Crystal record: Ca2AgZn3 (R-3m)

This crystal was modelled from Ca2PdZn3 (C2/m) by replacing Pd by Ag.

We optimised the atoms and lattice with plane-wave r2SCAN in our DFT code, keeping the symmetry. For comparison we relaxed it with the hybrid HSE06 (our DFT code).

Computing times, on virtual CPUs of a shared AMD EPYC server
Method | k-points | One run
r2SCAN (our DFT code) | 9×9×9 | 65 s on 1 CPU
r2SCAN-L (VASP) | 9×9×9 | not given
r2SCAN+SOC (our DFT code) | 9×9×9 | 1.9 min on 4 CPUs
HSE06 (our DFT code) | 7×7×7 | 44 s on 6 CPUs
HSEsol+SOC (our DFT code) | 7×7×7 | 1.9 min on 16 CPUs
One run is the wall time to compute the 6-atom cell from scratch, at fixed geometry with those k-points, plus any analysis of its bands, orbitals and charges, which differs between methods.

The plasma energy is the unscreened one, from the bands' slopes on the Fermi surface, which was sampled on a fine grid of its own, and not on the k-mesh. It is not the plasmon's energy, which is shifted by transitions between bands. Among metals that have been measured, Drude fits to optical data mostly come within 10% of such values for simple and noble metals. They are up to about 40% lower for transition metals and their compounds, and lower still for strongly correlated ones. The mean over directions is a root mean square. The resistivity is only the part that phonons cause in a perfect, ordered crystal, by the Boltzmann equation with harmonic phonons and no thermal expansion. In tests, half of 74 compounds measured 1.1 to 2 times r2SCAN's value, or 1.2 to 2.1 times PBEsol's, in part from their defects. A quarter measured more, carbides often several times as much, and a few about a third less than was computed. The mean over directions is the inverse of the mean conductivity, and is near a polycrystal's value. HSE06 tends to make a metal's bands too wide and its moments too large, so a GGA is often nearer to measurement.

Trigonal, R-3m (No. 166, hexagonal axes), with a = 5.496 Å, c = 13.845 Å
Ca 6c (0, 0, 0.3762)
Zn 9d (0, 1/2, 1/2)
Ag 3a (0, 0, 0)

Formation energy (eV/atom): r2SCAN gives −0.275, HSE06 gives −0.238
Volume per atom (Å³): r2SCAN gives 20.12, HSE06 gives 21.23
Resistivity from phonons at 300 K (mean over directions), in μΩ cm: r2SCAN gives 14.6
Drude plasma energy (mean over directions), in eV: r2SCAN gives 5.83

It has no band gap in r2SCAN, and the states at the Fermi level are mainly Zn p and Ca d. It has none in HSE06 or HSEsol+SOC either.

At 0 K, r2SCAN finds no imaginary vibration in a supercell of 48 atoms.